Mn3Ir5C2 (Amm2)

The starting structure is that of Ti3Co5B2 (P4/mbm), with Ti replaced by Mn, Co replaced by Ir, and B replaced by C.

VASP relaxed the atoms and the lattice in PBE, with PBE PAW potentials (C, Mn_pv, Ir), a 520 eV cutoff, Gaussian smearing of 0.1 eV and 3×3×9 k-points along the computed cell's own vectors. The spins are collinear and spin–orbit coupling is left out, so no moment has an orbital part. An atom's moment is the part within a sphere round it, so the atoms' moments needn't add up to the cell's. In a test, such moments on V to Ni lay typically 0.2 to 0.4 μB from measured ordered moments. In a test, a search of spin orders like the one below ended with antiparallel spins for three in four known antiferromagnets, and with parallel ones for seven in eight ferromagnets.

Computing times, on virtual CPUs of a shared server
Method | k-points | Work | Runs | Total CPU time
PBE (VASP) | 3×3×9 | 1 cell of 20 atoms, relaxed | 12 | 5.4 h
A total includes any relaxation, mostly from another method's geometry, and further runs for band edges, spin states, other properties or references, whose cells and meshes can differ.

A machine-learned potential finds that the relaxed structure, once disturbed, distorts and gains about 53 meV per atom or more. The PBE formation energy is against the pure elements, each relaxed by the same method, and has no fitted corrections. In a test on known compounds, such values lay typically 0.05 eV per atom from measured enthalpies, and over 0.18 in one case of ten.

The crystal is orthorhombic, Amm2 (No. 38), with a = 2.847 Å, b = 13.214 Å, c = 13.775 Å. These and the sites are of the conventional cell, and the computed one has 20 atoms.

Element | Site | Position | Spin moment in PBE (μB)
C | 2a | 0, 0, 0.6315 | 0.02
C | 4d | 0, 0.3717, 0.4916 | 0.02
C | 2a | 0, 0, 0.3837 | 0.01
Mn | 4d | 0, 0.2384, 0.2446 | 3.38
Mn | 2a | 0, 0, 0.8195 | 3.91
Mn | 4d | 0, 0.3191, 0.0008 | 3.89
Mn | 2a | 0, 0, 0.1849 | −4.02
Ir | 2b | 1/2, 0, 0.5097 | 0.20
Ir | 2b | 1/2, 0, 0.9947 | 0.10
Ir | 4e | 1/2, 0.3246, 0.3863 | 0.23
Ir | 4e | 1/2, 0.1066, 0.3400 | 0.15
Ir | 4e | 1/2, 0.3918, 0.1786 | 0.28
Ir | 4e | 1/2, 0.1771, 0.0961 | 0.17

Net spin moment of the 20-atom cell: PBE gives 17.06 μB
Formation energy: PBE gives 0.279 eV/atom
Volume: PBE gives 12.96 Å³ per atom

In PBE the state given has antiparallel spins that don't cancel, and no gap or one of under 0.1 eV. Its spins started with sizes of 4 μB on Mn. The crystal was first relaxed from a start with parallel spins, and two other patterns of signs were then tried at that geometry. The lower lay 9 meV per atom of Mn below the first state, so it was relaxed in its turn and is the one given. The first had parallel spins, with a net moment of 27.17 μB for this cell. So small a difference leaves the true order open. The relaxation kept the symmetry of the atoms and their starting spins. Any distortions of under 0.02 Å were then averaged out. The crystal started in the space group P4/mbm and ended in Amm2. That change may belong to this one state at 0 K, and need not be seen in a sample.

As the formation energy is positive, the crystal is unstable against its elements in this method.